K3As5O9 (P31m)

This crystal was modelled from Cs3As5O9 (P31m) by replacing Cs by K.

Method
PBE: plane-wave DFT (VASP), gave the structure
HSE06: hybrid DFT (VASP), at the PBE geometry
SevenNet-l3i5: machine-learned potential, relaxed for itself

Computing times, on virtual CPUs of a shared server
Method | k-points | One run
PBE (VASP) | 3×3×4 | 3.3 min on 1 CPU
HSE06 (VASP) | 2×2×2 | 12 min on 2 CPUs
SevenNet-l3i5 | n/a | 1 s on 1 CPU
One run is the wall time to compute the 17-atom cell from scratch, at fixed geometry with those k-points, plus any analysis of its bands, orbitals and charges, which differs between methods.

A machine-learned potential finds that this structure, once disturbed, distorts and gains at least 5 meV per atom.

Properties
Property | PBE | HSE06 | SevenNet-l3i5
Band gap (eV) | 3.02 | 4.19 | n/a
Formation energy (eV/atom) | −1.445 | n/a | −1.440
Volume per atom (Å³) | 21.56 | n/a | 20.89
Harmonic-mean electron mass (m_e) | 0.668 | n/a | n/a

In PBE the gap is nearly direct; the valence edge is mainly O p.

Stability
At 0 K, SevenNet-l3i5 finds almost no stiffness against one strain.

Structure
The crystal is trigonal (P31m). Its primitive cell in POSCAR format:
K3As5O9
1.0
8.5061 0 0
-4.253 7.3665 0
0 0 5.8504
O As K
9 5 3
Direct
0.7286 0.1909 0.6463
0.8091 0.5377 0.6463
0.4623 0.2714 0.6463
0.1909 0.7286 0.6463
0.5377 0.8091 0.6463
0.2714 0.4623 0.6463
0.3384 0.3384 0.2296
0 0.6616 0.2296
0.6616 0 0.2296
0.6667 0.3333 0.4787
0.3333 0.6667 0.4787
0.2564 0.2564 0.4958
0 0.7436 0.4958
0.7436 0 0.4958
0.5887 0.5887 0.9601
0 0.4113 0.9601
0.4113 0 0.9601

K has 5 O at 2.65 to 2.98 Å; As has 3 O at 1.71 to 1.91 Å.